Relaxed structures: InGaSSe

One point defect at a time was put into InGaSSe: Ga vacancy; In-on-Ga antisite. The perfect cell has 32 atoms. Its lattice was held, and the atoms relaxed.

A neutral Ga vacancy in InGaSSe (P-3m1), 32-atom cell, spin-polarized, relaxed in PBE+D3(BJ) (VASP):
{"group": "P3m1", "cell": {"a": 7.598, "c": 16.148}, "sites": [["Ga", "1c", "2/3", "1/3", 0.6521], ["Ga", "3d", 0.0001, 0.5, 0.3412], ["Ga", "3d", 0.166, 0.332, 0.6521], ["In", "1a", 0, 0, 0.2568], ["In", "1c", "2/3", "1/3", 0.8157], ["In", "3d", 0.166, 0.3321, 0.8153], ["In", "3d", 0.5064, 0.0127, 0.178], ["S", "1a", 0, 0, 0.589], ["S", "1c", "2/3", "1/3", 0.4033], ["S", "3d", 0.0005, 0.5003, 0.5901], ["S", "3d", 0.1573, 0.3147, 0.381], ["Se", "1a", 0, 0, 0.9045], ["Se", "1c", "2/3", "1/3", 0.082], ["Se", "3d", 0.0012, 0.5006, 0.9034], ["Se", "3d", 0.1428, 0.2855, 0.1229]]}

A neutral In-on-Ga antisite in InGaSSe (P-3m1), 32-atom cell, relaxed in PBE+D3(BJ) (VASP):
{"group": "P3m1", "cell": {"a": 7.598, "c": 16.148}, "sites": [["Ga", "1c", "2/3", "1/3", 0.6561], ["Ga", "3d", 0.0048, 0.5024, 0.3456], ["Ga", "3d", 0.1666, 0.3333, 0.6559], ["In", "1a", 0, 0, 0.1704], ["In", "1a", 0, 0, 0.3412], ["In", "1c", "2/3", "1/3", 0.8181], ["In", "3d", 0.0025, 0.5012, 0.1827], ["In", "3d", 0.1666, 0.3332, 0.8182], ["S", "1a", 0, 0, 0.594], ["S", "1c", "2/3", "1/3", 0.4046], ["S", "3d", 0.1741, 0.3481, 0.411], ["S", "3d", 0.5002, 0.0005, 0.5945], ["Se", "1a", 0, 0, 0.906], ["Se", "1c", "2/3", "1/3", 0.0966], ["Se", "3d", 0.1708, 0.3416, 0.0907], ["Se", "3d", 0.5001, 0.0002, 0.9058]]}
